Relaxed structures: RhAuCu2

One point defect at a time was put into RhAuCu2: Au vacancy; Rh-on-Au antisite. The perfect cell has 32 atoms. Its lattice was held, and the atoms relaxed.

RhAuCu2 (P4/mmm), relaxed in PBEsol (VASP):
{"group": "P4/mmm", "cell": {"a": 2.749, "c": 7.093}, "sites": [["Au", "1b", 0, 0, 0.5], ["Cu", "2h", 0.5, 0.5, 0.2385], ["Rh", "1a", 0, 0, 0]]}

A neutral Au vacancy in RhAuCu2 (P4/mmm), 32-atom cell, relaxed in r2SCAN (VASP):
{"group": "I4/mmm", "cell": {"a": 7.871, "c": 14.122}, "sites": [["Au", "2b", 0, 0, 0.5], ["Au", "4c", 0, 0.5, 0], ["Au", "8h", 0.2394, 0.2394, 0], ["Cu", "16n", 0, 0.2434, 0.1306], ["Cu", "16n", 0, 0.2519, 0.3707], ["Rh", "4d", 0, 0.5, 0.25], ["Rh", "4e", 0, 0, 0.2526], ["Rh", "8f", 0.25, 0.25, 0.25]]}

A neutral Au vacancy in RhAuCu2 (P4/mmm), 32-atom cell, relaxed in PBEsol (VASP):
{"group": "I4/mmm", "cell": {"a": 7.776, "c": 14.186}, "sites": [["Au", "2b", 0, 0, 0.5], ["Au", "4c", 0, 0.5, 0], ["Au", "8h", 0.2396, 0.2396, 0], ["Cu", "16n", 0, 0.2435, 0.1302], ["Cu", "16n", 0, 0.2519, 0.3711], ["Rh", "4d", 0, 0.5, 0.25], ["Rh", "4e", 0, 0, 0.2526], ["Rh", "8f", 0.25, 0.25, 0.25]]}

A neutral Rh-on-Au antisite in RhAuCu2 (P4/mmm), 32-atom cell, relaxed in r2SCAN (VASP):
{"group": "I4/mmm", "cell": {"a": 7.871, "c": 14.122}, "sites": [["Au", "2b", 0, 0, 0.5], ["Au", "4c", 0, 0.5, 0], ["Au", "8h", 0.2475, 0.2475, 0], ["Cu", "16n", 0, 0.2471, 0.1298], ["Cu", "16n", 0, 0.2491, 0.3692], ["Rh", "2a", 0, 0, 0], ["Rh", "4d", 0, 0.5, 0.25], ["Rh", "4e", 0, 0, 0.2493], ["Rh", "8f", 0.25, 0.25, 0.25]]}

A neutral Rh-on-Au antisite in RhAuCu2 (P4/mmm), 32-atom cell, relaxed in PBEsol (VASP):
{"group": "I4/mmm", "cell": {"a": 7.776, "c": 14.186}, "sites": [["Au", "2b", 0, 0, 0.5], ["Au", "4c", 0, 0.5, 0], ["Au", "8h", 0.2476, 0.2476, 0], ["Cu", "16n", 0, 0.2473, 0.1294], ["Cu", "16n", 0, 0.2493, 0.3697], ["Rh", "2a", 0, 0, 0], ["Rh", "4d", 0, 0.5, 0.25], ["Rh", "4e", 0, 0, 0.2495], ["Rh", "8f", 0.25, 0.25, 0.25]]}
